Relaxed structures: Ga4NP2Sb

In Ga4NP2Sb, every Ga atom was replaced by B, Al or In. Each began in the structure of Ga4NP2Sb, and the atoms and the lattice relaxed within its symmetry.

Ga4NP2Sb (P3m1), unstable to distortion according to a learned potential, relaxed in PBEsol (VASP):
{"group": "P3m1", "cell": {"a": 3.784, "c": 12.697}, "sites": [["Ga", "1b", "1/3", "2/3", 0.0324], ["Ga", "1b", "1/3", "2/3", 0.4712], ["Ga", "1c", "2/3", "1/3", 0.2208], ["Ga", "1c", "2/3", "1/3", 0.7825], ["N", "1b", "1/3", "2/3", 0.1855], ["P", "1c", "2/3", "1/3", 0.4102], ["P", "1c", "2/3", "1/3", 0.9644], ["Sb", "1b", "1/3", "2/3", 0.681]]}

Ga4NP2Sb (P3m1), unstable to distortion according to a learned potential, relaxed in mBEEF (VASP):
{"group": "P3m1", "cell": {"a": 3.815, "c": 12.718}, "sites": [["Ga", "1b", "1/3", "2/3", 0.0304], ["Ga", "1b", "1/3", "2/3", 0.4729], ["Ga", "1c", "2/3", "1/3", 0.2233], ["Ga", "1c", "2/3", "1/3", 0.7797], ["N", "1b", "1/3", "2/3", 0.1839], ["P", "1c", "2/3", "1/3", 0.4124], ["P", "1c", "2/3", "1/3", 0.9628], ["Sb", "1b", "1/3", "2/3", 0.6826]]}

B4NP2Sb (P3m1), unstable to distortion according to a learned potential, relaxed in PBEsol (VASP):
{"group": "P3m1", "cell": {"a": 3.197, "c": 10.6}, "sites": [["B", "1b", "1/3", "2/3", 0.0298], ["B", "1b", "1/3", "2/3", 0.4707], ["B", "1c", "2/3", "1/3", 0.2258], ["B", "1c", "2/3", "1/3", 0.7825], ["N", "1b", "1/3", "2/3", 0.1798], ["P", "1c", "2/3", "1/3", 0.4115], ["P", "1c", "2/3", "1/3", 0.9622], ["Sb", "1b", "1/3", "2/3", 0.6857]]}

B4NP2Sb (P3m1), unstable to distortion according to a learned potential, relaxed in mBEEF (VASP):
{"group": "P3m1", "cell": {"a": 3.203, "c": 10.584}, "sites": [["B", "1b", "1/3", "2/3", 0.0284], ["B", "1b", "1/3", "2/3", 0.4712], ["B", "1c", "2/3", "1/3", 0.2269], ["B", "1c", "2/3", "1/3", 0.7815], ["N", "1b", "1/3", "2/3", 0.1792], ["P", "1c", "2/3", "1/3", 0.4124], ["P", "1c", "2/3", "1/3", 0.9614], ["Sb", "1b", "1/3", "2/3", 0.687]]}

Al4NP2Sb (P3m1), unstable to distortion according to a learned potential, relaxed in PBEsol (VASP):
{"group": "P3m1", "cell": {"a": 3.779, "c": 12.667}, "sites": [["Al", "1b", "1/3", "2/3", 0.0384], ["Al", "1b", "1/3", "2/3", 0.4685], ["Al", "1c", "2/3", "1/3", 0.2172], ["Al", "1c", "2/3", "1/3", 0.7835], ["N", "1b", "1/3", "2/3", 0.1862], ["P", "1c", "2/3", "1/3", 0.4059], ["P", "1c", "2/3", "1/3", 0.9688], ["Sb", "1b", "1/3", "2/3", 0.6794]]}

Al4NP2Sb (P3m1), unstable to distortion according to a learned potential, relaxed in mBEEF (VASP):
{"group": "P3m1", "cell": {"a": 3.792, "c": 12.565}, "sites": [["Al", "1b", "1/3", "2/3", 0.0371], ["Al", "1b", "1/3", "2/3", 0.4693], ["Al", "1c", "2/3", "1/3", 0.2178], ["Al", "1c", "2/3", "1/3", 0.7818], ["N", "1b", "1/3", "2/3", 0.1852], ["P", "1c", "2/3", "1/3", 0.4072], ["P", "1c", "2/3", "1/3", 0.9684], ["Sb", "1b", "1/3", "2/3", 0.6812]]}

In4NP2Sb (P3m1), relaxed in PBEsol (VASP):
{"group": "P3m1", "cell": {"a": 4.08, "c": 13.719}, "sites": [["In", "1b", "1/3", "2/3", 0.0308], ["In", "1b", "1/3", "2/3", 0.4732], ["In", "1c", "2/3", "1/3", 0.222], ["In", "1c", "2/3", "1/3", 0.7803], ["N", "1b", "1/3", "2/3", 0.1881], ["P", "1c", "2/3", "1/3", 0.4108], ["P", "1c", "2/3", "1/3", 0.9628], ["Sb", "1b", "1/3", "2/3", 0.68]]}

In4NP2Sb (P3m1), relaxed in mBEEF (VASP):
{"group": "P3m1", "cell": {"a": 4.118, "c": 13.696}, "sites": [["In", "1b", "1/3", "2/3", 0.0291], ["In", "1b", "1/3", "2/3", 0.4743], ["In", "1c", "2/3", "1/3", 0.2228], ["In", "1c", "2/3", "1/3", 0.778], ["N", "1b", "1/3", "2/3", 0.1872], ["P", "1c", "2/3", "1/3", 0.4124], ["P", "1c", "2/3", "1/3", 0.9622], ["Sb", "1b", "1/3", "2/3", 0.682]]}

Al4NP2Sb (P3m1), held on the lattice of Ga4NP2Sb, relaxed in r2SCAN (VASP):
{"group": "P3m1", "cell": {"a": 3.806, "c": 12.679}, "sites": [["Al", "1b", "1/3", "2/3", 0.0372], ["Al", "1b", "1/3", "2/3", 0.4693], ["Al", "1c", "2/3", "1/3", 0.2183], ["Al", "1c", "2/3", "1/3", 0.7822], ["N", "1b", "1/3", "2/3", 0.1848], ["P", "1c", "2/3", "1/3", 0.407], ["P", "1c", "2/3", "1/3", 0.9682], ["Sb", "1b", "1/3", "2/3", 0.6811]]}

Al4NP2Sb (P3m1), held on the lattice of Ga4NP2Sb, relaxed in PBEsol (VASP):
{"group": "P3m1", "cell": {"a": 3.784, "c": 12.697}, "sites": [["Al", "1b", "1/3", "2/3", 0.0384], ["Al", "1b", "1/3", "2/3", 0.4686], ["Al", "1c", "2/3", "1/3", 0.2172], ["Al", "1c", "2/3", "1/3", 0.7835], ["N", "1b", "1/3", "2/3", 0.186], ["P", "1c", "2/3", "1/3", 0.406], ["P", "1c", "2/3", "1/3", 0.9687], ["Sb", "1b", "1/3", "2/3", 0.6796]]}

Al4NP2Sb (P3m1), held on the lattice of Ga4NP2Sb, relaxed in mBEEF (VASP):
{"group": "P3m1", "cell": {"a": 3.814, "c": 12.718}, "sites": [["Al", "1b", "1/3", "2/3", 0.0372], ["Al", "1b", "1/3", "2/3", 0.4695], ["Al", "1c", "2/3", "1/3", 0.218], ["Al", "1c", "2/3", "1/3", 0.782], ["N", "1b", "1/3", "2/3", 0.1842], ["P", "1c", "2/3", "1/3", 0.407], ["P", "1c", "2/3", "1/3", 0.9683], ["Sb", "1b", "1/3", "2/3", 0.6818]]}
